Relaxed structures from a DFT study of Cu on As's site in As2Se3 (C2/m)

They can include metastable forms and reference structures, such as a clean host or a free molecule. Learned potentials proposed many of the starting structures, and made any amorphous part.

A periodic cell (As19CuSe30, charge -2), relaxed in r2SCAN+rVV10 with forces of up to 0.10 eV/Å left:
50
Lattice="-0.8078 0 9.4708 6.8407 -9.333 0.0162 6.8407 9.333 0.0162" pbc="T T T"
Se 5.066 -5.534 0.306
Se 11.993 0.002 0.316
Se 5.064 5.544 0.307
Se 4.959 -1.856 0.378
Se 4.956 1.866 0.374
As 9.57 -3.774 1.259
As 9.668 0.003 1.341
As 9.572 3.782 1.262
As 2.677 -1.772 1.496
As 2.677 1.781 1.496
Se 6.872 -7.293 2.731
Se 7.102 -3.633 2.728
Se 7.209 0.003 2.743
Se 7.104 3.639 2.729
Se 6.872 7.298 2.732
Se 3.315 0.003 3.197
Se 3.376 -3.693 3.254
Se 10.382 -1.899 3.281
Se 10.385 1.902 3.284
Se 3.376 3.7 3.252
Cu 0.933 0.001 3.411
As 7.909 -5.592 4.061
As 8.136 -1.857 4.129
As 8.137 1.861 4.128
As 7.909 5.598 4.065
As 4.854 -5.569 5.407
As 4.805 -1.842 5.423
As 11.669 0.004 5.365
As 4.804 1.848 5.424
As 4.856 5.577 5.409
Se 9.477 -3.737 6.315
Se 2.547 -1.834 6.305
Se 9.485 0.004 6.349
Se 2.547 1.841 6.307
Se 9.477 3.744 6.32
Se 5.83 -7.447 6.738
Se 5.831 7.454 6.739
Se 5.817 -3.663 6.755
Se 5.818 0.004 6.76
Se 5.818 3.669 6.755
As 3.289 -3.671 8.164
As 10.29 -1.889 8.195
As 3.296 0 8.229
As 10.29 1.893 8.198
As 3.288 3.678 8.16
Se 7.854 -5.522 9.145
Se 7.854 5.524 9.148
Se 7.945 -1.815 9.222
Se 1.016 0.002 9.206
Se 7.945 1.822 9.221

A periodic cell (As19CuSe30, charge -4), relaxed in r2SCAN+rVV10 with forces of up to 0.15 eV/Å left:
50
Lattice="-0.8078 0 9.4708 6.8407 -9.333 0.0162 6.8407 9.333 0.0162" pbc="T T T"
Se 5.069 -5.592 0.284
Se 5.039 1.866 0.256
Se 5.034 5.594 0.339
Se 5.002 -1.801 0.371
Se 11.91 -0.08 0.386
As 2.64 -1.929 1.223
As 9.622 0.022 1.327
As 9.606 3.774 1.335
As 9.617 -3.81 1.456
As 2.644 2.094 1.502
Se 7.012 -7.373 2.803
Se 7.034 -3.674 2.844
Se 7.148 0.02 2.835
Se 7.167 3.655 2.77
Se 6.929 7.323 2.845
Se 3.602 3.739 3.043
Se 3.482 -3.738 3.212
Se 10.44 1.876 3.211
Se 10.348 -1.923 3.315
Cu 1.093 -0.061 3.59
Se 3.477 0.035 3.562
As 8.222 1.854 4.128
As 8.027 5.594 4.094
As 8.12 -1.862 4.197
As 7.628 -5.581 4.311
As 4.568 -1.666 5.088
As 4.54 1.752 5.221
As 5.288 -5.584 5.29
As 11.66 -0.007 5.41
As 4.75 5.584 5.492
Se 2.502 -1.922 6.265
Se 9.42 0.03 6.282
Se 9.34 -3.737 6.367
Se 2.435 1.87 6.378
Se 5.72 0.034 6.538
Se 9.273 3.742 6.519
Se 5.826 -7.495 6.777
Se 5.819 -3.813 6.808
Se 5.679 3.792 6.85
Se 5.785 7.475 6.766
As 3.409 -3.79 7.919
As 10.147 2.047 8.069
As 3.37 3.655 8.096
As 10.213 -1.866 8.323
As 3.326 0.006 8.301
Se 7.877 -1.794 9.231
Se 1.003 -0.087 9.152
Se 7.83 -5.639 9.323
Se 7.868 1.854 9.276
Se 7.842 5.617 9.276

A periodic cell (As19CuSe30, charge -3, net moment 1 μB), relaxed in r2SCAN+rVV10 with forces of up to 0.12 eV/Å left:
50
Lattice="-0.8078 0 9.4708 6.8407 -9.333 0.0162 6.8407 9.333 0.0162" pbc="T T T"
Se 5.054 -5.616 0.313
Se 5.012 1.881 0.326
Se 5.02 -1.838 0.359
Se 11.906 -0.059 0.38
Se 5.032 5.602 0.372
As 2.642 -1.954 1.225
As 9.619 0.021 1.336
As 9.587 3.76 1.324
As 9.575 -3.77 1.426
As 2.636 2.071 1.416
Se 6.952 -7.389 2.783
Se 7.016 -3.669 2.804
Se 7.12 0.004 2.795
Se 7.097 3.662 2.755
Se 6.955 7.356 2.803
Se 3.448 3.74 3.144
Se 3.435 -3.749 3.246
Se 10.365 1.88 3.239
Se 10.309 -1.915 3.287
Cu 1.118 -0.02 3.566
Se 3.492 0.04 3.575
As 8.133 1.852 4.123
As 7.963 5.598 4.077
As 7.691 -5.599 4.188
As 8.084 -1.854 4.169
As 4.563 -1.636 5.085
As 4.581 1.764 5.216
As 5.214 -5.587 5.396
As 11.662 -0.019 5.423
As 4.845 5.588 5.516
Se 9.413 -3.758 6.346
Se 2.529 -1.908 6.313
Se 9.425 0.006 6.298
Se 2.475 1.89 6.376
Se 9.437 3.738 6.436
Se 5.735 0.039 6.536
Se 5.835 -7.529 6.797
Se 5.799 7.495 6.809
Se 5.856 -3.834 6.866
Se 5.725 3.79 6.889
As 3.468 -3.747 7.979
As 10.176 1.997 8.102
As 3.391 3.682 8.106
As 10.216 -1.871 8.307
As 3.343 -0.004 8.277
Se 7.871 -1.825 9.237
Se 1.027 -0.067 9.154
Se 7.868 1.866 9.233
Se 7.861 5.608 9.239
Se 7.825 -5.631 9.285

A periodic cell (As19CuSe30, charge -1, net moment 1 μB), relaxed in r2SCAN+rVV10 with forces of up to 0.21 eV/Å left:
50
Lattice="-0.8078 0 9.4708 6.8407 -9.333 0.0162 6.8407 9.333 0.0162" pbc="T T T"
Se 5.025 -5.509 0.252
Se 4.934 -1.875 0.267
Se 11.944 0 0.279
Se 4.924 1.889 0.279
Se 5.015 5.515 0.251
As 9.448 -3.752 1.293
As 9.596 0.005 1.331
As 9.465 3.754 1.273
As 2.645 -1.758 1.528
As 2.642 1.762 1.528
Se 7.128 -3.71 2.704
Se 7.202 0.006 2.663
Se 7.132 3.724 2.7
Se 3.69 0 2.988
Se 7.179 -7.587 3.069
Se 7.191 7.591 3.06
Se 3.469 -3.715 3.192
Se 10.372 -1.868 3.202
Se 10.373 1.874 3.202
Se 3.462 3.723 3.185
As 8.136 -1.864 4.059
As 8.137 1.872 4.055
As 8.076 -5.626 4.169
As 8.076 5.617 4.157
Cu 1.602 -0.005 4.4
As 4.797 -5.573 5.374
As 4.749 -1.849 5.355
As 11.66 0 5.385
As 4.748 1.856 5.353
As 4.796 5.579 5.382
Se 2.427 1.791 6.126
Se 2.438 -1.792 6.152
Se 9.417 -3.679 6.257
Se 9.456 0.005 6.323
Se 9.423 3.685 6.259
Se 5.79 -7.445 6.745
Se 5.738 -3.641 6.71
Se 5.706 0.009 6.716
Se 5.731 3.646 6.716
Se 5.793 7.447 6.746
As 3.224 -3.723 8.209
As 10.216 -1.862 8.17
As 10.227 1.859 8.166
As 3.216 3.728 8.221
As 3.206 -0.005 8.268
Se 7.777 -5.505 9.196
Se 7.869 -1.824 9.192
Se 0.929 -0.002 9.248
Se 7.875 1.833 9.191
Se 7.785 5.508 9.184

A periodic cell (As19CuSe30, charge -2), relaxed in r2SCAN+rVV10:
50
Lattice="-0.8078 0 9.4708 6.8407 -9.333 0.0162 6.8407 9.333 0.0162" pbc="T T T"
Se 5.004 -5.614 0.279
Se 5.001 5.613 0.282
Se 5.103 -2.014 0.396
Se 11.782 0.001 0.375
Se 5.1 2.015 0.398
As 2.742 -1.813 1.246
As 2.74 1.811 1.246
As 9.455 0.001 1.283
As 9.401 -3.747 1.38
As 9.403 3.747 1.379
Se 6.96 0.001 2.644
Se 7.084 -3.737 2.66
Se 7.086 3.736 2.66
Se 7.138 -7.467 2.839
Se 7.139 7.465 2.838
Se 3.551 0 3.143
Se 3.513 -3.778 3.212
Se 10.182 -1.825 3.161
Se 10.184 1.823 3.161
Se 3.509 3.776 3.209
As 7.916 -1.878 3.996
As 7.918 1.877 3.996
As 1.315 -0.001 4.119
As 8.225 -5.769 4.319
As 8.228 5.768 4.321
As 4.734 -1.889 5.298
As 4.733 1.891 5.298
As 4.826 -5.607 5.387
As 4.827 5.605 5.389
As 11.71 -0.002 5.46
Se 2.478 -1.912 6.09
Se 2.478 1.912 6.089
Se 9.443 -3.685 6.276
Se 9.465 -0.002 6.273
Se 9.444 3.684 6.276
Se 5.778 -3.714 6.696
Se 5.778 3.712 6.697
Se 5.815 -7.473 6.799
Se 5.384 0 6.84
Se 5.816 7.469 6.799
As 10.123 -1.874 8.184
As 10.125 1.87 8.184
As 3.393 -3.77 8.275
As 3.39 3.767 8.277
Cu 3.888 0 8.668
Se 7.805 -1.89 9.113
Se 1.334 -0.003 9.075
Se 7.807 1.888 9.114
Se 7.856 -5.623 9.187
Se 7.858 5.62 9.187

A periodic cell (As19CuSe30), relaxed in r2SCAN+rVV10:
50
Lattice="-0.8078 0 9.4708 6.8407 -9.333 0.0162 6.8407 9.333 0.0162" pbc="T T T"
Se 4.977 -1.827 0.165
Se 4.978 -5.532 0.257
Se 11.874 0.027 0.345
Se 5.164 1.94 0.422
Se 5.073 5.638 0.359
As 9.567 -3.734 1.305
As 2.714 -1.827 1.253
As 9.56 0.009 1.323
As 2.865 1.876 1.338
As 9.438 3.761 1.329
Se 7.036 -0.039 2.647
Se 7.108 -7.453 2.679
Se 7.048 -3.766 2.678
Se 7.063 3.755 2.711
Se 7.103 7.499 2.821
Se 3.506 -3.762 3.205
Se 3.495 0.01 3.193
Se 10.229 1.853 3.178
Se 10.236 -1.873 3.261
Se 3.453 3.731 3.312
As 7.971 -1.886 4.042
As 7.959 1.883 4.011
As 8.017 -5.642 4.086
As 1.247 0.037 4.082
As 8.167 5.703 4.22
As 4.651 -1.923 5.243
As 4.783 -5.634 5.388
As 11.661 -0.002 5.442
As 4.806 1.879 5.405
As 4.875 5.583 5.424
Se 2.438 -1.927 6.12
Se 9.39 3.666 6.293
Se 9.51 -3.759 6.364
Se 9.438 -0.021 6.357
Se 2.641 1.763 6.461
Se 5.67 -3.712 6.708
Se 5.78 -7.47 6.793
Se 5.872 3.688 6.762
Se 5.818 7.486 6.783
Se 5.443 -0.063 6.877
As 3.264 -3.77 8.138
As 10.202 -1.892 8.164
Cu 3.472 0.063 8.169
As 10.186 1.863 8.19
As 3.505 3.708 8.3
Se 1.28 0.015 9.128
Se 7.975 -5.628 9.192
Se 7.886 -1.921 9.169
Se 7.851 1.836 9.188
Se 7.79 5.632 9.186

A periodic cell (As19CuSe30, atomic moments summing to 1.5 μB), relaxed in r2SCAN+rVV10:
50
Lattice="-0.8078 0 9.4708 6.8407 -9.333 0.0162 6.8407 9.333 0.0162" pbc="T T T"
Se 5.011 -1.811 0.213
Se 4.996 -5.57 0.307
Se 5.08 1.853 0.307
Se 5.059 5.608 0.34
Se 11.864 0.02 0.368
As 9.579 -3.744 1.319
As 2.726 -1.812 1.254
As 9.55 0.004 1.316
As 2.759 1.849 1.279
As 9.47 3.749 1.339
Se 7.093 -7.449 2.722
Se 7.063 -3.767 2.703
Se 7.021 -0.042 2.672
Se 7.042 3.742 2.708
Se 7.112 7.482 2.809
Se 3.501 -3.755 3.205
Se 10.243 -1.866 3.233
Se 3.481 0.007 3.188
Se 10.21 1.858 3.213
Se 3.477 3.737 3.255
As 7.94 1.87 4.026
As 8.072 -5.63 4.1
As 7.984 -1.887 4.054
As 1.245 0.035 4.09
As 8.167 5.694 4.184
As 4.727 -1.908 5.305
As 4.807 -5.632 5.409
As 11.695 0.003 5.448
As 4.8 1.866 5.378
As 4.851 5.592 5.41
Se 2.495 -1.891 6.206
Se 9.481 -3.726 6.346
Se 9.466 -0.013 6.344
Se 9.425 3.694 6.323
Se 2.615 1.801 6.398
Se 5.73 -3.715 6.731
Se 5.801 -7.468 6.809
Se 5.529 -0.059 6.829
Se 5.826 3.698 6.756
Se 5.823 7.474 6.784
Cu 3.408 0.02 8.097
As 3.33 -3.762 8.207
As 10.206 -1.869 8.177
As 10.187 1.868 8.198
As 3.422 3.72 8.223
Se 7.916 -5.619 9.174
Se 7.891 -1.902 9.179
Se 1.171 0.008 9.159
Se 7.853 1.861 9.181
Se 7.831 5.624 9.188

A periodic cell (As19CuSe30, charge +2), relaxed in r2SCAN+rVV10:
50
Lattice="-0.8078 0 9.4708 6.8407 -9.333 0.0162 6.8407 9.333 0.0162" pbc="T T T"
Se 5.109 -5.569 0.273
Se 5.106 5.571 0.281
Se 11.96 0.002 0.414
Se 5.187 -1.902 0.546
Se 5.185 1.9 0.548
As 9.621 -3.716 1.187
As 2.711 -1.792 1.21
As 2.711 1.789 1.215
As 9.621 3.72 1.179
As 9.623 0.001 1.395
Se 7.052 -7.405 2.732
Se 7.152 -3.797 2.707
Se 7.122 -0.001 2.685
Se 7.155 3.794 2.706
Se 7.056 7.404 2.732
Se 3.362 -0.001 3.174
Se 3.591 -3.783 3.339
Se 10.31 -1.86 3.261
Se 10.312 1.856 3.264
Se 3.59 3.78 3.339
As 1.122 -0.001 4.034
As 8.036 -5.626 4.132
As 8.052 -1.872 4.052
As 8.055 1.871 4.053
As 8.038 5.622 4.131
As 4.56 -2.194 4.992
As 4.562 2.195 4.994
As 4.862 -5.73 5.365
As 11.713 -0.002 5.44
As 4.868 5.728 5.371
Se 2.508 -1.965 6.208
Se 2.508 1.969 6.211
Se 9.476 -3.695 6.394
Se 9.505 -0.002 6.404
Se 9.473 3.693 6.391
Se 5.781 -3.765 6.517
Se 5.786 3.762 6.516
Se 5.853 -7.504 6.825
Se 5.856 7.502 6.83
Cu 2.738 0.001 7.455
As 3.36 -3.834 7.988
As 3.356 3.833 7.993
As 10.336 -1.813 8.231
As 10.336 1.81 8.228
Se 4.765 0 8.652
Se 7.934 -5.587 9.088
Se 7.932 5.585 9.086
Se 7.945 -1.884 9.226
Se 1.101 -0.001 9.175
Se 7.945 1.883 9.224

A periodic cell (As19CuSe30, charge +4), relaxed in r2SCAN+rVV10:
50
Lattice="-0.8078 0 9.4708 6.8407 -9.333 0.0162 6.8407 9.333 0.0162" pbc="T T T"
Se 5.088 5.404 0.171
Se 5.115 -5.577 0.326
Se 12.037 -0.015 0.391
Se 5.172 -2.054 0.645
As 9.58 -3.759 1.138
As 2.498 1.778 1.177
As 9.594 3.693 1.219
As 2.555 -1.813 1.28
As 9.67 0.005 1.42
Se 7.217 -7.397 2.648
Se 7.195 0.048 2.608
Se 7.173 -3.734 2.727
Se 7.095 7.389 2.717
Se 7.122 3.786 2.771
Se 3.391 0.005 3.051
Se 10.35 -1.837 3.27
Se 3.594 3.767 3.293
Se 10.319 1.893 3.389
Se 3.564 -3.696 3.451
As 8.111 -5.523 4.146
As 8.089 -1.831 4.052
As 1.261 0.052 4.099
As 8.041 1.868 4.107
As 7.996 5.641 4.174
As 4.549 2.197 4.958
As 4.559 -2.155 5.11
As 4.813 5.757 5.302
As 4.87 -5.678 5.396
As 11.684 0.046 5.371
Se 2.462 1.876 6.089
Se 9.4 -3.669 6.305
Se 2.503 -1.79 6.36
Se 9.514 -0.008 6.449
Se 9.501 3.74 6.443
Se 5.764 -3.7 6.618
Se 5.622 3.778 6.574
Se 5.864 -7.495 6.798
Se 5.84 7.504 6.751
Cu 2.947 0.166 7.719
As 3.273 3.893 7.91
As 3.396 -3.852 8.148
As 10.417 -1.731 8.207
As 10.374 1.832 8.22
Se 5.079 -0.434 8.597
Se 7.752 -5.492 9.087
Se 7.894 5.481 9.137
Se 8 -1.801 9.247
Se 0.948 -0.067 9.151
Se 7.971 1.864 9.243
Se 4.267 1.615 9.401

A periodic cell (As19CuSe30, charge +4, atomic moments summing to 1.4 μB), relaxed in r2SCAN+rVV10:
50
Lattice="-0.8078 0 9.4708 6.8407 -9.333 0.0162 6.8407 9.333 0.0162" pbc="T T T"
Se 5.106 -5.566 0.276
Se 5.106 5.565 0.275
Se 11.965 0 0.415
Se 5.183 -1.913 0.523
Se 5.182 1.909 0.522
As 9.61 -3.669 1.206
As 2.684 -1.793 1.201
As 2.686 1.792 1.202
As 9.61 3.666 1.211
As 9.605 -0.001 1.39
Se 7.122 -0.001 2.643
Se 7.082 -7.401 2.672
Se 7.133 -3.79 2.704
Se 7.133 3.788 2.704
Se 7.082 7.401 2.67
Se 3.368 0 3.099
Se 10.293 -1.871 3.235
Se 10.293 1.869 3.233
Se 3.565 -3.761 3.337
Se 3.567 3.762 3.337
As 8.031 -1.868 4.043
As 1.13 -0.001 3.983
As 8.031 1.865 4.043
As 8.029 -5.626 4.12
As 8.028 5.625 4.119
As 4.577 -2.224 5.009
As 4.582 2.224 5.006
As 4.88 -5.752 5.395
As 4.883 5.753 5.391
As 11.803 0.001 5.488
Se 2.518 -1.955 6.244
Se 2.522 1.952 6.242
Se 9.48 -3.689 6.394
Se 9.563 0 6.385
Se 9.477 3.688 6.395
Se 5.779 -3.784 6.537
Se 5.782 3.784 6.535
Se 5.889 -7.493 6.87
Se 5.89 7.493 6.867
Cu 2.735 -0.001 7.497
As 3.333 -3.88 8.025
As 3.335 3.878 8.02
As 10.344 -1.788 8.231
As 10.343 1.788 8.231
Se 4.809 -0.003 8.676
Se 7.913 -5.552 9.088
Se 7.911 5.551 9.093
Se 7.942 -1.861 9.211
Se 1.044 0 9.183
Se 7.942 1.859 9.214

A periodic cell (As19CuSe30, charge -4), relaxed in r2SCAN+rVV10:
50
Lattice="-0.8078 0 9.4708 6.8407 -9.333 0.0162 6.8407 9.333 0.0162" pbc="T T T"
Se 5.042 -5.613 0.224
Se 5.109 -1.969 0.248
Se 5.029 5.614 0.206
Se 11.847 -0.01 0.306
Se 5.131 2.026 0.321
As 2.757 -1.822 1.095
As 9.326 -3.713 1.308
As 2.808 1.829 1.305
As 9.549 0.141 1.435
As 9.466 3.611 1.534
Se 7.108 -3.652 2.612
Se 6.978 0.022 2.627
Se 7.066 3.766 2.687
Se 7.245 -7.506 2.926
Se 7.205 7.46 2.856
Se 10.337 1.866 3.018
Se 3.569 -3.795 3.219
Se 10.223 -1.789 3.223
Se 3.696 0.011 3.168
Se 3.609 3.717 3.303
As 7.931 -1.881 3.986
As 1.456 -0.003 4.16
As 7.312 1.882 4.189
As 8.279 5.776 4.309
As 8.363 -5.918 4.566
As 4.867 1.89 5.029
As 4.794 -1.904 5.23
As 4.759 5.6 5.287
As 4.738 -5.631 5.361
As 11.515 -0.003 5.419
Se 2.551 -1.9 6.073
Se 9.407 -3.7 6.243
Se 9.298 -0.006 6.331
Se 2.198 1.861 6.252
Se 9.362 3.687 6.3
Se 5.792 -3.776 6.623
Se 5.736 3.726 6.598
Se 5.501 -0.005 6.685
Se 5.743 7.518 6.699
Se 5.659 -7.509 6.787
As 3.386 -3.809 8.222
As 10.126 -1.878 8.229
As 10.117 1.86 8.167
As 3.371 3.745 8.179
Cu 3.963 0.076 8.485
Se 7.798 -1.974 9.123
Se 1.365 0.07 9.076
Se 7.878 5.738 9.086
Se 7.849 -5.628 9.241
Se 7.791 1.891 9.22

A periodic cell (As19CuSe30, charge -3, atomic moments summing to 0.6 μB), relaxed in r2SCAN+rVV10:
50
Lattice="-0.8078 0 9.4708 6.8407 -9.333 0.0162 6.8407 9.333 0.0162" pbc="T T T"
Se 5.014 5.622 0.228
Se 5.018 -5.616 0.268
Se 5.099 -1.996 0.302
Se 11.814 -0.014 0.345
Se 5.12 2.021 0.329
As 2.743 -1.834 1.138
As 9.341 -3.707 1.317
As 2.784 1.824 1.261
As 9.516 0.11 1.414
As 9.447 3.637 1.49
Se 7.103 -3.672 2.629
Se 6.943 0.018 2.621
Se 7.028 3.732 2.674
Se 7.166 7.447 2.837
Se 7.214 -7.496 2.867
Se 10.213 1.853 3.072
Se 3.541 -3.799 3.216
Se 10.2 -1.787 3.199
Se 3.626 0.002 3.154
Se 3.593 3.757 3.254
As 7.915 -1.879 3.996
As 1.377 -0.019 4.124
As 7.467 1.873 4.119
As 8.252 5.77 4.326
As 8.345 -5.882 4.455
As 4.844 1.905 5.133
As 4.753 -1.902 5.231
As 4.775 5.614 5.322
As 4.813 -5.621 5.371
As 11.641 0.005 5.448
Se 2.508 -1.914 6.066
Se 2.432 1.867 6.122
Se 9.41 -3.686 6.238
Se 9.399 0.024 6.293
Se 9.423 3.672 6.276
Se 5.797 -3.739 6.634
Se 5.417 0.005 6.743
Se 5.749 3.724 6.651
Se 5.797 7.489 6.734
Se 5.783 -7.483 6.793
As 3.376 -3.804 8.242
As 10.114 -1.858 8.211
As 10.116 1.865 8.182
As 3.392 3.78 8.221
Cu 3.909 0.029 8.562
Se 7.803 -1.952 9.114
Se 1.343 0.044 9.066
Se 7.876 5.698 9.116
Se 7.847 -5.624 9.222
Se 7.808 1.887 9.154

A periodic cell (As19CuSe30, charge -1, atomic moments summing to 0.8 μB), relaxed in r2SCAN+rVV10:
50
Lattice="-0.8078 0 9.4708 6.8407 -9.333 0.0162 6.8407 9.333 0.0162" pbc="T T T"
Se 5 -5.605 0.29
Se 5.093 -1.988 0.312
Se 5.089 1.989 0.312
Se 4.997 5.604 0.291
Se 11.824 0 0.383
As 2.781 -1.849 1.284
As 9.501 0.001 1.304
As 2.778 1.849 1.283
As 9.428 -3.733 1.363
As 9.429 3.733 1.363
Se 6.972 -0.001 2.605
Se 7.058 -3.742 2.67
Se 7.06 3.74 2.669
Se 7.146 -7.464 2.823
Se 7.148 7.462 2.823
Se 3.53 -3.766 3.238
Se 10.175 -1.839 3.19
Se 3.56 0 3.18
Se 10.177 1.837 3.191
Se 3.527 3.765 3.235
As 7.896 -1.875 3.99
As 7.899 1.874 3.99
As 1.316 -0.001 4.122
As 8.2 -5.735 4.279
As 8.203 5.734 4.279
As 4.719 -1.897 5.31
As 4.718 1.896 5.309
As 4.812 -5.602 5.405
As 4.812 5.601 5.406
As 11.696 -0.001 5.462
Se 2.479 -1.899 6.142
Se 2.479 1.898 6.142
Se 9.425 -3.663 6.3
Se 9.456 -0.002 6.303
Se 9.427 3.663 6.3
Se 5.772 -3.713 6.717
Se 5.771 3.712 6.716
Se 5.818 -7.477 6.794
Se 5.439 0 6.827
Se 5.818 7.474 6.793
As 3.361 -3.795 8.227
As 10.159 -1.863 8.18
As 10.161 1.859 8.18
As 3.358 3.793 8.226
Cu 3.745 -0.001 8.483
Se 7.831 -1.884 9.138
Se 1.385 -0.004 9.105
Se 7.832 1.883 9.138
Se 7.851 -5.623 9.203
Se 7.853 5.619 9.203

A periodic cell (As19CuSe30, charge +1, atomic moments summing to 0.7 μB), relaxed in r2SCAN+rVV10:
50
Lattice="-0.8078 0 9.4708 6.8407 -9.333 0.0162 6.8407 9.333 0.0162" pbc="T T T"
Se 4.978 -1.823 0.185
Se 4.986 -5.524 0.265
Se 11.887 0.027 0.348
Se 5.146 1.946 0.418
Se 5.072 5.641 0.35
As 9.578 -3.731 1.318
As 2.708 -1.839 1.264
As 9.569 0.003 1.323
As 2.832 1.887 1.33
As 9.442 3.748 1.323
Se 7.031 -0.047 2.626
Se 7.081 -7.449 2.654
Se 7.045 -3.765 2.668
Se 7.048 3.737 2.682
Se 7.086 7.483 2.787
Se 3.484 -3.771 3.194
Se 3.462 -0.005 3.178
Se 10.214 1.859 3.187
Se 10.232 -1.879 3.265
Se 3.441 3.718 3.301
As 7.956 -1.886 4.032
As 7.931 1.872 3.995
As 8.001 -5.645 4.066
As 1.208 0.037 4.053
As 8.141 5.699 4.188
As 4.667 -1.922 5.268
As 4.805 -5.635 5.415
As 11.702 0.002 5.445
As 4.806 1.867 5.417
As 4.882 5.58 5.435
Se 2.435 -1.933 6.127
Se 9.404 3.671 6.313
Se 9.51 -3.749 6.37
Se 9.476 -0.009 6.356
Se 2.633 1.761 6.478
Se 5.68 -3.704 6.734
Se 5.796 -7.465 6.814
Se 5.854 3.681 6.784
Se 5.826 7.478 6.795
Se 5.443 -0.066 6.895
As 3.27 -3.775 8.138
As 10.219 -1.886 8.167
Cu 3.446 0.05 8.177
As 10.203 1.868 8.193
As 3.486 3.716 8.285
Se 1.241 0.005 9.146
Se 7.958 -5.619 9.198
Se 7.9 -1.924 9.186
Se 7.86 1.822 9.186
Se 7.792 5.609 9.184

A periodic cell (As19CuSe30, charge +3, atomic moments summing to 0.7 μB), relaxed in r2SCAN+rVV10:
50
Lattice="-0.8078 0 9.4708 6.8407 -9.333 0.0162 6.8407 9.333 0.0162" pbc="T T T"
Se 5.118 -5.561 0.269
Se 5.115 5.559 0.276
Se 11.976 -0.002 0.418
Se 5.177 -1.902 0.526
Se 5.177 1.899 0.535
As 9.628 -3.701 1.186
As 2.677 -1.781 1.19
As 2.681 1.783 1.19
As 9.626 3.7 1.183
As 9.632 -0.002 1.403
Se 7.051 -7.407 2.685
Se 7.136 -3.793 2.699
Se 7.133 -0.003 2.651
Se 7.142 3.788 2.694
Se 7.058 7.404 2.677
Se 3.338 -0.002 3.145
Se 3.572 -3.756 3.319
Se 10.299 -1.874 3.276
Se 10.3 1.866 3.278
Se 3.572 3.753 3.32
As 1.109 -0.003 3.997
As 8.024 -5.633 4.111
As 8.035 -1.873 4.051
As 8.038 1.869 4.05
As 8.025 5.625 4.108
As 4.564 -2.215 4.999
As 4.567 2.213 4.997
As 4.865 -5.744 5.37
As 11.718 -0.003 5.438
As 4.875 5.74 5.372
Se 2.503 -1.986 6.229
Se 2.505 1.977 6.226
Se 9.478 -3.697 6.39
Se 9.515 -0.003 6.411
Se 9.471 3.691 6.391
Se 5.78 -3.77 6.521
Se 5.793 3.764 6.514
Se 5.864 -7.506 6.825
Se 5.868 7.502 6.827
Cu 2.754 -0.004 7.437
As 3.349 -3.859 7.992
As 3.354 3.855 7.991
As 10.354 -1.799 8.231
As 10.354 1.793 8.23
Se 4.782 0.001 8.662
Se 7.926 -5.55 9.08
Se 1.064 0.002 9.142
Se 7.917 5.544 9.084
Se 7.956 -1.861 9.228
Se 7.955 1.854 9.228

A periodic cell (As19CuSe30, charge -1, atomic moments summing to 0.8 μB), relaxed in r2SCAN+rVV10:
50
Lattice="-0.8078 0 9.4708 6.8407 -9.333 0.0162 6.8407 9.333 0.0162" pbc="T T T"
Se 5.012 -5.571 0.291
Se 5.066 -1.926 0.282
Se 5.072 1.979 0.304
Se 5.011 5.621 0.299
Se 11.846 0.027 0.379
As 2.762 -1.823 1.274
As 9.523 0.026 1.299
As 2.766 1.869 1.286
As 9.447 -3.708 1.359
As 9.46 3.758 1.353
Se 6.993 0.027 2.603
Se 7.069 -3.717 2.67
Se 7.072 3.766 2.677
Se 7.142 -7.44 2.823
Se 7.141 7.479 2.816
Se 3.527 -3.745 3.229
Se 10.191 -1.818 3.195
Se 3.552 0.021 3.172
Se 10.2 1.862 3.192
Se 3.522 3.787 3.234
As 7.911 -1.849 3.987
As 7.922 1.897 3.992
As 1.313 0.016 4.121
As 8.194 -5.707 4.271
As 8.195 5.736 4.259
As 4.72 -1.875 5.31
As 4.72 1.925 5.304
As 4.818 -5.577 5.399
As 4.825 5.625 5.404
As 11.712 0.019 5.46
Se 2.481 1.922 6.146
Se 2.484 -1.871 6.15
Se 9.441 -3.64 6.304
Se 9.477 0.022 6.316
Se 9.436 3.681 6.294
Se 5.779 -3.687 6.719
Se 5.78 3.731 6.714
Se 5.826 -7.448 6.789
Se 5.421 0.027 6.834
Se 5.831 7.491 6.794
As 3.37 -3.757 8.221
As 10.176 -1.844 8.179
As 10.175 1.879 8.179
As 3.368 3.804 8.239
Cu 3.619 0.039 8.386
Se 7.85 -1.86 9.137
Se 1.305 0.024 9.123
Se 7.848 1.9 9.137
Se 7.857 -5.591 9.197
Se 7.859 5.635 9.196
